Crystal record: Ag2CuBi (P3m1)

Ag2CuBi was modelled from Ag2CuSn (P3m1; itself made from Ag3Sn by substitution) by replacing Sn by Bi.

GPAW relaxed the cell in PBE, with GPAW's PBE PAW data sets, plane waves to 550 eV, Gaussian smearing of 0.1 eV. A copy was also relaxed with the machine-learned potential MACE-MPA-0.

Computing times, on virtual CPUs of a shared server
Method | k-points | One run
PBE (GPAW) | 14×14×4 | 1.8 min on 2 CPUs
SCAN (VASP) | 14×14×4 | not given
MACE-MPA-0 | n/a | under 1 s on 1 CPU
One run is the wall time to compute the 4-atom cell from scratch, at fixed geometry with those k-points, plus any analysis of its bands, orbitals and charges, which differs between methods.

A machine-learned potential finds that this structure, once disturbed, distorts and gains at least 140 meV per atom. The density of states is a broadened average over interpolated bands, and can be 20% or more from the value at the Fermi level itself. The Fermi velocity is from interpolated bands, which at times puts it 10 to 20% too low.

data_Ag2CuBi
_symmetry_space_group_name_H-M 'P3m1'
_symmetry_Int_Tables_number 156
_cell_length_a 3.265
_cell_length_b 3.265
_cell_length_c 8.911
_cell_angle_alpha 90
_cell_angle_beta 90
_cell_angle_gamma 120
loop_
_atom_site_label
_atom_site_fract_x
_atom_site_fract_y
_atom_site_fract_z
Cu1 0 0 0.2694
Ag1 0.3333 0.6667 0.4821
Ag2 0 0 0.7251
Bi1 0.3333 0.6667 0.0234

Formation energy (eV/atom): PBE gives 0.245, MACE-MPA-0 gives 0.241
Volume per atom (Å³): PBE gives 20.56, MACE-MPA-0 gives 20.83
Bulk modulus (GPa): MACE-MPA-0 gives 61
Density of states at E_F (states/eV per atom): PBE gives 0.37
Mean Fermi velocity (10⁵ m/s): PBE gives 8.3

It has no band gap in PBE.

At 0 K, MACE-MPA-0 finds it unstable, with imaginary vibration in a supercell of 64 atoms (down to 59i cm⁻¹). In PBE it is unstable against its elements.